Crystal record: MnFeSe2 (P-4m2)

The starting structure is that of FeSe (P4/nmm), with 1/2 of the Fe replaced by Mn in one ordered arrangement.

How was it computed?
Structure relaxed by rev-vdW-DF2 in the program VASP.

Computing times, on virtual CPUs of a shared server
Method | k-points | One run
rev-vdW-DF2 (VASP) | 10×10×6 | 2 min on 6 CPUs
One run is the wall time to compute the 4-atom cell from scratch, at fixed geometry with those k-points, plus any analysis of its bands, orbitals and charges, which differs between methods.

The density of states is a broadened average over interpolated bands, and can be 20% or more from the value at the Fermi level itself. The formation energy's elemental references include antiferromagnetic fcc Mn. The Fermi velocity is from interpolated bands, which at times puts it 10 to 20% too low. Bulk MnFeSe2 was computed with parallel spins. At its relaxed geometry under rev-vdW-DF2, one antiparallel start ends within 15 meV per magnetic atom, so the true order is left open. The k-mesh alone can make changes of about 3% in the density of states, so its trend here is hardly resolved.

Where are the atoms?
Tetragonal, P-4m2 (No. 115), with a = 3.541 Å, c = 5.774 Å
Mn 1a (0, 0, 0)
Fe 1b (1/2, 1/2, 0)
Se 2g (1/2, 0, 0.274)

What does the calculation predict?
Property | rev-vdW-DF2
Formation energy (eV/atom) | −0.291
Spin moment per atom (μB) | 0.76
Volume per atom (Å³) | 18.10
Density of states at E_F (states/eV per atom) | 0.86
Mean Fermi velocity (10⁵ m/s) | 2.4

It has no band gap in rev-vdW-DF2, and the states at the Fermi level are mainly Mn d and Fe d. Local-orbital PBE in the program SIESTA disagrees on the density of states at E_F, giving 0.63 states/eV per atom.